CaNiAl9 (P63/mmc)

The starting structure is Materials Project mp-3479.

VASP relaxed the atoms and the lattice in PBE, with PBE PAW potentials (Al, Ca_pv, Ni_pv), a 520 eV cutoff, Gaussian smearing of 0.1 eV and 4×4×3 k-points along the computed cell's own vectors. The spins are collinear and spin–orbit coupling is left out, so no moment has an orbital part. An atom's moment is the part within a sphere round it, so the atoms' moments needn't add up to the cell's.

Computing times, on virtual CPUs of a shared server
Method | k-points | Work | Runs | Total CPU time
PBE (VASP) | 4×4×3 | 1 cell of 22 atoms, relaxed | 5 | 32 min
A total includes any relaxation, mostly from another method's geometry, and further runs for band edges, spin states, other properties or references, whose cells and meshes can differ.

The PBE formation energy is against the pure elements, each relaxed by the same method, and has no fitted corrections. In a test on known compounds, such values lay typically 0.05 eV per atom from measured enthalpies, and over 0.18 in one case of ten. It doesn't show whether the crystal is stable against other compounds.

Property | Method and value
Net spin moment of the 22-atom cell | PBE gives 0.00 μB
Formation energy | PBE gives −0.242 eV/atom
Volume | PBE gives 17.90 Å³ per atom

In PBE the state given has no atom with a moment of 0.1 μB or more, and no gap or one of under 0.1 eV. Its spins started with sizes of 1.5 μB on Ni. The crystal was first relaxed from a start with parallel spins, and one other pattern of signs was then tried at that geometry. That ended with much the same moments as the first. An order that wasn't tried may lie lower. The relaxation kept the symmetry of the atoms and their starting spins. Any distortions of under 0.02 Å were then averaged out.

The crystal is hexagonal, P63/mmc (No. 194), with a = 7.564 Å, c = 7.945 Å. These and the sites are of the conventional cell, and the computed one has 22 atoms.

Element | Site | Position | Spin moment in PBE (μB)
Al | 6h | 0.0476, 0.5238, 1/4 | 0.00
Al | 12k | 0.4161, 0.2080, 0.0163 | 0.00
Ca | 2b | 0, 0, 1/4 | 0.00
Ni | 2d | 2/3, 1/3, 1/4 | 0.00

The measured lattice constant a is 7.6002 Å (Crystallography Open Database entry 1541201, 1987), while PBE gives 7.564 Å. The measured lattice constant c is 7.9457 Å (Crystallography Open Database entry 1541201, 1987), while PBE gives 7.945 Å.